Computed properties of HfSnW2O10 (Pm)

This crystal was built from SnWO5 (Pm; itself made from Ta2O5 by substitution) by replacing 50% of the Sn by Hf in an ordered pattern.

Method
We optimised the atoms and lattice with plane-wave r2SCAN in VASP, keeping the symmetry. We then ran the hybrid r2SCANh (VASP) on the result. For comparison we relaxed it with PBEsol (VASP).

Computing times, on virtual CPUs of a shared Intel Xeon server
Method | k-points | One run
r2SCAN (VASP) | 4×7×4 | not given
r2SCAN (GPAW) | 4×7×4 | 9.1 min on 8 CPUs
PBEsol (VASP) | 4×7×4 | not given
rSCAN (VASP) | 4×7×4 | not given
r2SCANh (VASP) | 2×4×2 | not given
One run is the wall time to compute the 14-atom cell from scratch, at fixed geometry with those k-points, plus any analysis of its bands, orbitals and charges, which differs between methods.

Spin-orbit coupling is left out of the properties listed below, though the crystal holds W.

Properties
Property | r2SCAN | r2SCANh | PBEsol
Band gap (eV) | 2.06 | 2.70 | 1.64
Formation energy (eV/atom) | −2.387 | n/a | −2.251
Volume per atom (Å³) | 12.85 | n/a | 12.80
Harmonic-mean electron mass (m_e) | n/a | n/a | 0.910

In r2SCAN the gap is indirect; the valence edge is mainly O p; the conduction edge is mainly W d and O p.

Stability
At 0 K, the machine-learned potential PET-MAD-S 1.6 finds it unstable, with imaginary vibration at the zone centre (down to 46i cm⁻¹). Its r2SCAN energy of mixing from SnWO5 and HfWO5 in the Pm structure is +13 meV/atom.

Structure
The crystal is monoclinic, Pm (No. 6), with a = 6.352 Å, b = 3.764 Å, c = 7.524 Å, β = 91.5°. Its sites are O 1b (0.979, 1/2, 0.302), 1b (0.019, 1/2, 0.772), 1b (0.449, 1/2, 0.524), 1b (0.556, 1/2, 0.999), 1a (0.656, 0, 0.263), 1a (0.129, 0, 0.525), 1a (0.313, 0, 0.849), 1a (0.735, 0, 0.638), 1a (0.852, 0, 0.980), 1a (0.298, 0, 0.185); Hf 1a (0.977, 0, 0.240); Sn 1a (0.454, 0, 0.467); W 1a (0.989, 0, 0.737), 1a (0.519, 0, 0.021).